MgAuO2 (C2/m)

This crystal was modelled from CaAuO2 (C2/m) by replacing Ca by Mg.

HSE06: hybrid DFT (VASP), gave the structure
r2SCAN: meta-GGA DFT (VASP), relaxed for itself
MACE-MPA-0: machine-learned potential, relaxed for itself
mBJ: DFT with a model potential (VASP), at the HSE06 geometry

Computing times, on virtual CPUs of a shared Intel Xeon server
Method | k-points | One run
HSE06 (VASP) | 3×3×5 | not given
r2SCAN (VASP) | 5×5×8 | not given
mBJ (VASP) | 5×5×8 | not given
TASK (GPAW) | 5×5×8 | 5.1 min on 2 CPUs
DD-RSH-CAM (VASP) | 3×3×5 | not given
MACE-MPA-0 | n/a | under 1 s on 1 CPU
One run is the wall time to compute the 8-atom cell from scratch, at fixed geometry with those k-points, plus any analysis of its bands, orbitals and charges, which differs between methods. One run of DD-RSH-CAM (VASP) leaves out the run for its permittivity. Semilocal runs correct the energies, forces and stresses of HSE06 (VASP) for a coarse k-mesh, and a single run's time leaves them out.

A machine-learned potential finds that this structure, once disturbed, distorts and gains at least 148 meV per atom. The HSE06 k-mesh is coarse, which can put its gap about 0.05 eV off.

{"space_group": "C2/m (No. 12)", "abc_angstrom": [6.515, 9.143, 3.256], "angles": [90, 90.23, 90], "sites": [["O", "4h", 0, 0.2203, 0.5], ["O", "4i", 0.7519, 0, 0.1401], ["Mg", "4e", 0.25, 0.25, 0], ["Au", "2c", 0, 0, 0.5], ["Au", "2d", 0, 0.5, 0.5]]}

Mg has 6 O at 2.31 to 2.33 Å.

Property | Method and value
Band gap (eV) | HSE06 gives 1.57, r2SCAN gives 0.55, mBJ gives 0.97
Formation energy (eV/atom) | HSE06 gives −1.095, r2SCAN gives −1.285, MACE-MPA-0 gives −1.218
Volume per atom (Å³) | HSE06 gives 12.12, r2SCAN gives 12.11, MACE-MPA-0 gives 12.34
Harmonic-mean electron mass (m_e) | r2SCAN gives 0.264
Harmonic-mean hole mass (m_e) | r2SCAN gives 0.55
Highest TO phonon at Γ (cm⁻¹) | MACE-MPA-0 gives 576

In HSE06 the gap is indirect.

At 0 K, PBEsol in the program Quantum ESPRESSO finds it unstable, with imaginary vibration at the zone centre (down to 104i cm⁻¹).